Crystal record: CaLaLiIn (P-43m)

CaLaLiIn was derived from CaLaZnIn (F-43m) by replacing Zn by Li, then rearranging the Ca and La atoms into a pattern of space group P-43m.

How was it computed?
r2SCAN: meta-GGA DFT (VASP), gave the structure
HSE06: hybrid DFT (VASP), at the r2SCAN geometry
PBEsol: plane-wave DFT (VASP), relaxed for itself

Computing times, on virtual CPUs of a shared AMD EPYC server
Method | k-points | One run
r2SCAN (VASP) | 5×5×5 | 4.2 min on 12 CPUs
PBEsol (VASP) | 5×5×5 | 4.6 min on 8 CPUs
OFR2 (VASP) | 5×5×5 | 43 min on 4 CPUs
HSE06 (VASP) | 6×6×6 | 1.8 h on 16 CPUs
One run is the wall time to compute the 16-atom cell from scratch, at fixed geometry with those k-points, plus any analysis of its bands, orbitals and charges, which differs between methods. HSE06 (VASP) takes its exact exchange from every second k-point along each axis.

HSE06 tends to make a metal's bands too wide and its moments too large, so a GGA is often nearer to measurement. The density of states is a broadened average over interpolated bands, and can be 20% or more from the value at the Fermi level itself.

Where are the atoms?
The crystal is cubic (P-43m). Its primitive cell in fractional coordinates:
a, b, c = 7.806, 7.806, 7.806 Å; α, β, γ = 90°, 90°, 90°
Ca 0 0 0
Ca 0 0.5 0.5
Ca 0.5 0 0.5
Ca 0 0 0.5
La 0.5 0.5 0
La 0.5 0.5 0.5
La 0.5 0 0
La 0 0.5 0
Li 0.7615 0.2385 0.2615
Li 0.7615 0.7615 0.7385
Li 0.2385 0.2385 0.7385
Li 0.2385 0.7615 0.2615
In 0.2466 0.7534 0.7466
In 0.2466 0.2466 0.2534
In 0.7534 0.7534 0.2534
In 0.7534 0.2466 0.7466

What is known of its stability?
At 0 K, the machine-learned potential PET-MAD-S 1.6 finds a vibration that is very soft or unstable. In r2SCAN another ordering, of space group F-43m, lies 29 meV/atom lower.

What does the calculation predict?
Method | Formation energy (eV/atom) | Volume per atom (Å³) | Density of states within 0.4 eV of E_F (states/eV per atom)
r2SCAN | −0.370 | 29.73 | 0.76
HSE06 | n/a | n/a | 0.61
PBEsol | −0.282 | 28.45 | 0.89

It has no band gap in r2SCAN, and the states at the Fermi level are mainly La d and In p. It has none in HSE06 either.